Monoclinic KTlIn2ICl3 from first principles

This crystal was modelled from RbTlIn2I4 (P2/m) by replacing 75% of the I by Cl in an ordered pattern, then replacing Rb by K.

Our DFT code relaxed the cell in PBEsol, with our DFT code's soft PAW datasets, plane waves to 420 eV, Gaussian smearing of 0.02 eV. That geometry also served for the hybrid HSE06 (VASP) and the hybrid HSE12 (VASP).

Computing times, on virtual CPUs of a shared AMD EPYC server
Method | k-points | One run
PBEsol (our DFT code) | 3×5×3 | 38 s on 1 CPU
HSE06 (VASP) | 2×3×2 | not given
HSE12 (VASP) | 2×3×2 | not given
One run is the wall time to compute the 8-atom cell from scratch, at fixed geometry with those k-points, plus any analysis of its bands, orbitals and charges, which differs between methods.

The cell's proportions changed by 37% as it relaxed. Spin-orbit coupling is left out of the properties listed below, though the crystal holds I and Tl. The formation energy's elemental references include the I2 molecule. HSE12 is a refit of the screened hybrid HSE06, with more exact exchange.

The crystal is monoclinic (Pm). Its primitive cell in extended XYZ format, in Å:
8
Lattice="8.6806 0 0.2689 0 4.6892 0 -2.6384 0 5.9815" pbc="T T T"
K 0.006 0 0.299
In 1.58 2.345 5.453
In 3.338 0 3.65
Cl -0.247 0 4.295
Cl 5.375 0 1.597
Cl 5.015 2.345 4.966
I 2.03 2.345 1.762
Tl 7.071 2.345 2.978

K has 4 Cl at 3.01 to 3.47 and 2 I at 3.43 Å; Tl has 5 Cl at 2.86 to 3.21 Å.

Property | Method and value
Band gap (eV) | PBEsol gives 2.06, HSE06 gives 2.71, HSE12 gives 2.90
Formation energy (eV/atom) | PBEsol gives −1.045
Volume per atom (Å³) | PBEsol gives 30.85
Harmonic-mean electron mass (m_e) | PBEsol gives 0.650
Long-wavelength refractive index | PBEsol gives 2.34
Highest TO phonon at Γ (cm⁻¹) | PBEsol gives 159

In PBEsol the gap is nearly direct; the valence edge is mainly In s and I p. r2SCAN in the program GPAW has no result, as its relaxation didn't settle in 14 steps. r2SCAN in our DFT code has no result, as it relaxes the parent to another structure.

At 0 K, PBEsol finds a vibration that is very soft or unstable.